Relaxed structures from a DFT study of K on Mg's site in MgO (Fm-3m)

They can include metastable forms, forms that only their symmetry keeps from distorting, and reference structures, such as a clean host or a free molecule. Many lattices were held, and may come from another functional.

A supercell with the defect (1 K, 31 Mg and 32 O atoms, charge -1), relaxed in r2SCAN:
64
Lattice="0 8.3859 0 -8.3859 0 0 0 0 8.3859" pbc="T T T"
Mg -6.281 2.102 0
O -4.192 2.13 0
Mg -2.102 2.102 0
O -8.385 2.29 0
Mg -8.385 4.192 0
O -6.253 4.192 0
Mg -4.192 4.192 0
O -2.13 4.192 0
O -8.385 6.094 0
Mg -6.282 6.282 0
O -4.192 6.254 0
Mg -2.102 6.282 0
K -8.385 8.385 0
O -6.094 8.385 0
Mg -4.192 8.385 0
O -2.29 8.385 0
Mg -8.385 2.102 2.103
O -6.288 2.096 2.097
Mg -4.192 2.092 2.093
O -2.096 2.096 2.097
O -8.385 4.192 2.131
Mg -6.292 4.192 2.093
O -4.192 4.192 2.108
Mg -2.092 4.192 2.093
Mg -8.385 6.282 2.103
O -6.288 6.288 2.097
Mg -4.192 6.292 2.093
O -2.096 6.288 2.097
Mg -6.282 8.385 2.103
O -4.192 8.385 2.131
Mg -2.102 8.385 2.103
O -8.385 8.385 2.291
O -8.385 2.13 4.193
Mg -6.292 2.092 4.193
O -4.192 2.106 4.193
Mg -2.092 2.092 4.193
Mg -8.385 4.192 4.193
O -6.277 4.192 4.193
Mg -4.192 4.192 4.193
O -2.107 4.192 4.193
O -8.385 6.254 4.193
Mg -6.292 6.292 4.193
O -4.192 6.277 4.193
Mg -2.092 6.292 4.193
Mg -8.385 8.385 4.193
O -6.253 8.385 4.193
Mg -4.192 8.385 4.193
O -2.13 8.385 4.193
O -8.385 8.385 6.095
Mg -8.385 2.102 6.283
O -6.288 2.096 6.289
Mg -4.192 2.092 6.293
O -2.096 2.096 6.289
O -8.385 4.192 6.255
Mg -6.292 4.192 6.293
O -4.192 4.192 6.278
Mg -2.092 4.192 6.293
Mg -8.385 6.281 6.283
O -6.288 6.288 6.289
Mg -4.192 6.292 6.293
O -2.096 6.288 6.289
Mg -6.282 8.385 6.283
O -4.192 8.385 6.255
Mg -2.102 8.385 6.283

A supercell with the defect (1 K, 107 Mg and 108 O atoms, charge -1), relaxed in r2SCAN:
216
Lattice="0 12.5789 0 -12.5789 0 0 0 0 12.5789" pbc="T T T"
O -10.262 0 0
Mg -8.329 0 0
O -6.289 0 0
Mg -4.25 0 0
O -2.317 0 0
K 0 0 0
Mg -10.476 2.102 0
O -8.358 2.123 0
Mg -6.289 2.114 0
O -4.22 2.123 0
Mg -2.102 2.102 0
O 0 2.316 0
O -10.455 4.22 0
Mg -8.38 4.198 0
O -6.289 4.206 0
Mg -4.198 4.198 0
O -2.123 4.22 0
Mg 0 4.25 0
Mg -10.464 6.289 0
O -8.372 6.289 0
Mg -6.289 6.289 0
O -4.206 6.289 0
Mg -2.114 6.289 0
O 0 6.289 0
Mg 0 8.328 0
O -10.455 8.358 0
Mg -8.38 8.38 0
O -6.289 8.372 0
Mg -4.198 8.38 0
O -2.123 8.358 0
O 0 10.262 0
Mg -10.476 10.476 0
O -8.358 10.455 0
Mg -6.289 10.464 0
O -4.22 10.455 0
Mg -2.102 10.476 0
Mg -10.476 0 2.102
O -8.358 0 2.123
Mg -6.289 0 2.114
O -4.22 0 2.123
Mg -2.102 0 2.102
O -10.478 2.1 2.1
Mg -8.383 2.095 2.095
O -6.289 2.102 2.103
Mg -4.195 2.094 2.095
O -2.1 2.1 2.1
Mg 0 2.102 2.102
Mg -10.484 4.196 2.095
O -8.381 4.197 2.103
Mg -6.289 4.195 2.099
O -4.197 4.197 2.103
Mg -2.094 4.195 2.095
O 0 4.221 2.123
O -10.476 6.289 2.102
Mg -8.384 6.289 2.099
O -6.289 6.289 2.102
Mg -4.194 6.289 2.099
O -2.102 6.289 2.102
Mg 0 6.289 2.114
Mg -10.484 8.383 2.095
O -8.382 8.382 2.103
Mg -6.289 8.384 2.099
O -4.197 8.382 2.103
Mg -2.095 8.383 2.095
O 0 8.358 2.123
O -10.478 10.478 2.1
Mg -8.383 10.484 2.095
O -6.289 10.476 2.102
Mg -4.195 10.484 2.095
O -2.1 10.478 2.1
Mg 0 10.476 2.102
O 0 0 2.317
O -10.455 0 4.221
Mg -8.38 0 4.198
O -6.289 0 4.206
Mg -4.198 0 4.199
O -2.123 0 4.221
Mg -10.484 2.095 4.196
O -8.381 2.103 4.197
Mg -6.289 2.099 4.195
O -4.197 2.102 4.197
Mg -2.094 2.095 4.196
O 0 2.123 4.221
O -10.476 4.197 4.197
Mg -8.386 4.193 4.193
O -6.289 4.196 4.196
Mg -4.193 4.193 4.193
O -2.102 4.197 4.197
Mg 0 4.198 4.199
Mg -10.479 6.289 4.195
O -8.382 6.289 4.196
Mg -6.289 6.289 4.194
O -4.196 6.289 4.196
Mg -2.099 6.289 4.195
O 0 6.289 4.206
O -10.476 8.382 4.197
Mg -8.386 8.386 4.193
O -6.289 8.382 4.196
Mg -4.193 8.386 4.193
O -2.103 8.382 4.197
Mg 0 8.38 4.198
Mg -10.484 10.484 4.196
O -8.382 10.476 4.197
Mg -6.289 10.479 4.195
O -4.197 10.476 4.197
Mg -2.095 10.484 4.196
O 0 10.455 4.221
Mg 0 0 4.25
Mg -10.464 0 6.289
O -8.372 0 6.289
Mg -6.289 0 6.289
O -4.206 0 6.289
Mg -2.114 0 6.289
O 0 0 6.289
O -10.476 2.102 6.29
Mg -8.384 2.099 6.29
O -6.289 2.102 6.29
Mg -4.194 2.099 6.29
O -2.102 2.102 6.29
Mg 0 2.114 6.29
Mg -10.479 4.195 6.29
O -8.382 4.196 6.29
Mg -6.289 4.194 6.29
O -4.196 4.196 6.29
Mg -2.099 4.194 6.29
O 0 4.206 6.29
O -10.477 6.289 6.289
Mg -8.384 6.289 6.289
O -6.289 6.289 6.289
Mg -4.194 6.289 6.289
O -2.102 6.289 6.289
Mg 0 6.289 6.289
Mg -10.479 8.384 6.289
O -8.382 8.382 6.289
Mg -6.289 8.384 6.289
O -4.196 8.382 6.289
Mg -2.099 8.384 6.289
O 0 8.372 6.289
O -10.476 10.476 6.289
Mg -8.384 10.479 6.289
O -6.289 10.477 6.289
Mg -4.195 10.479 6.289
O -2.102 10.476 6.289
Mg 0 10.464 6.289
Mg 0 0 8.329
O -10.455 0 8.358
Mg -8.38 0 8.38
O -6.289 0 8.373
Mg -4.198 -0.001 8.38
O -2.123 0 8.358
Mg -10.484 2.094 8.383
O -8.381 2.102 8.382
Mg -6.289 2.099 8.384
O -4.197 2.102 8.382
Mg -2.094 2.094 8.383
O 0 2.123 8.358
O -10.476 4.197 8.382
Mg -8.386 4.193 8.386
O -6.289 4.196 8.383
Mg -4.193 4.192 8.386
O -2.103 4.196 8.382
Mg 0 4.198 8.38
Mg -10.479 6.289 8.384
O -8.382 6.289 8.383
Mg -6.289 6.289 8.384
O -4.196 6.289 8.383
Mg -2.099 6.289 8.384
O 0 6.289 8.373
O -10.476 8.381 8.382
Mg -8.386 8.386 8.386
O -6.289 8.382 8.383
Mg -4.193 8.386 8.386
O -2.103 8.381 8.382
Mg 0 8.38 8.38
Mg -10.484 10.484 8.383
O -8.382 10.476 8.382
Mg -6.289 10.479 8.384
O -4.197 10.476 8.382
Mg -2.095 10.484 8.383
O 0 10.455 8.358
O 0 0 10.262
Mg -10.476 0 10.477
O -8.358 0 10.456
Mg -6.289 -0.001 10.465
O -4.22 -0.001 10.456
Mg -2.102 -0.001 10.477
O -10.478 2.1 10.479
Mg -8.383 2.094 10.484
O -6.289 2.102 10.477
Mg -4.195 2.094 10.484
O -2.1 2.1 10.479
Mg 0 2.102 10.477
Mg -10.484 4.195 10.484
O -8.382 4.197 10.476
Mg -6.289 4.194 10.48
O -4.197 4.196 10.476
Mg -2.094 4.195 10.484
O 0 4.22 10.456
O -10.476 6.289 10.476
Mg -8.384 6.289 10.48
O -6.289 6.289 10.477
Mg -4.195 6.289 10.48
O -2.102 6.289 10.476
Mg 0 6.289 10.465
Mg -10.484 8.383 10.484
O -8.382 8.381 10.476
Mg -6.289 8.384 10.48
O -4.197 8.381 10.476
Mg -2.095 8.383 10.484
O 0 8.358 10.455
O -10.478 10.478 10.479
Mg -8.383 10.484 10.484
O -6.289 10.476 10.476
Mg -4.195 10.484 10.484
O -2.1 10.478 10.478
Mg 0 10.476 10.476

A supercell with the defect (1 K, 31 Mg and 32 O atoms, charge -1), relaxed in HSE06 with r2SCAN's correction to the forces for the k-mesh:
64
Lattice="0 8.3936 0 -8.3936 0 0 0 0 8.3936" pbc="T T T"
Mg -6.287 2.105 0
O -4.196 2.133 0
Mg -2.104 2.104 0
O -8.392 2.291 0
Mg -8.393 4.196 0
O -6.258 4.196 0
Mg -4.196 4.196 0
O -2.133 4.196 0
O -8.393 6.1 0
Mg -6.287 6.287 0
O -4.196 6.258 0
Mg -2.104 6.287 0
K -8.392 8.392 0
O -6.1 8.393 0
Mg -4.196 8.392 0
O -2.291 8.392 0
Mg -8.393 2.104 2.106
O -6.294 2.098 2.099
Mg -4.196 2.094 2.095
O -2.098 2.098 2.099
O -8.393 4.196 2.134
Mg -6.298 4.196 2.095
O -4.196 4.196 2.11
Mg -2.094 4.196 2.095
Mg -8.393 6.287 2.106
O -6.294 6.294 2.099
Mg -4.196 6.298 2.095
O -2.098 6.293 2.099
Mg -6.287 8.393 2.106
O -4.196 8.392 2.134
Mg -2.104 8.392 2.106
O -8.393 8.392 2.292
O -8.392 2.133 4.197
Mg -6.298 2.094 4.197
O -4.196 2.109 4.197
Mg -2.094 2.094 4.197
Mg -8.393 4.196 4.197
O -6.283 4.196 4.197
Mg -4.196 4.196 4.197
O -2.109 4.196 4.197
O -8.393 6.258 4.197
Mg -6.298 6.298 4.197
O -4.196 6.283 4.197
Mg -2.094 6.298 4.197
Mg -8.393 8.392 4.197
O -6.258 8.393 4.197
Mg -4.196 8.393 4.197
O -2.133 8.392 4.197
O -8.392 8.393 6.101
Mg -8.392 2.104 6.288
O -6.293 2.098 6.294
Mg -4.196 2.094 6.299
O -2.098 2.098 6.295
O -8.392 4.196 6.259
Mg -6.298 4.196 6.299
O -4.196 4.196 6.284
Mg -2.094 4.196 6.299
Mg -8.393 6.287 6.288
O -6.294 6.294 6.295
Mg -4.196 6.298 6.299
O -2.098 6.294 6.295
Mg -6.287 8.393 6.288
O -4.196 8.393 6.259
Mg -2.104 8.393 6.288

A supercell with the defect (1 K, 31 Mg and 32 O atoms, charge -1), relaxed in PBEsol with r2SCAN's correction to the forces for the k-mesh:
64
Lattice="0 8.4158 0 -8.4158 0 0 0 0 8.4158" pbc="T T T"
Mg -6.305 2.109 0
O -4.207 2.137 0
Mg -2.109 2.109 0
O -8.415 2.294 0
Mg -8.415 4.207 0
O -6.276 4.207 0
Mg -4.207 4.207 0
O -2.137 4.207 0
O -8.415 6.12 0
Mg -6.305 6.305 0
O -4.207 6.276 0
Mg -2.109 6.305 0
K -8.415 8.414 0
O -6.12 8.415 0
Mg -4.207 8.415 0
O -2.294 8.415 0
Mg -8.415 2.109 2.11
O -6.31 2.104 2.105
Mg -4.207 2.099 2.1
O -2.104 2.104 2.105
O -8.415 4.207 2.138
Mg -6.315 4.207 2.1
O -4.207 4.207 2.115
Mg -2.099 4.207 2.1
Mg -8.415 6.305 2.11
O -6.31 6.31 2.105
Mg -4.207 6.315 2.1
O -2.104 6.31 2.105
Mg -6.305 8.415 2.11
O -4.207 8.415 2.138
Mg -2.109 8.415 2.11
O -8.415 8.415 2.295
O -8.415 2.137 4.208
Mg -6.315 2.099 4.208
O -4.207 2.114 4.208
Mg -2.099 2.099 4.208
Mg -8.415 4.207 4.208
O -6.3 4.207 4.208
Mg -4.207 4.207 4.208
O -2.114 4.207 4.208
O -8.415 6.276 4.208
Mg -6.315 6.315 4.208
O -4.207 6.3 4.208
Mg -2.099 6.315 4.208
Mg -8.415 8.415 4.208
O -6.276 8.415 4.208
Mg -4.207 8.415 4.208
O -2.137 8.415 4.208
O -8.415 8.415 6.121
Mg -8.415 2.109 6.306
O -6.31 2.104 6.311
Mg -4.207 2.099 6.316
O -2.104 2.104 6.311
O -8.415 4.207 6.277
Mg -6.315 4.207 6.316
O -4.207 4.207 6.301
Mg -2.099 4.207 6.316
Mg -8.415 6.305 6.306
O -6.31 6.31 6.311
Mg -4.207 6.315 6.316
O -2.104 6.31 6.311
Mg -6.305 8.415 6.306
O -4.207 8.415 6.277
Mg -2.109 8.415 6.306
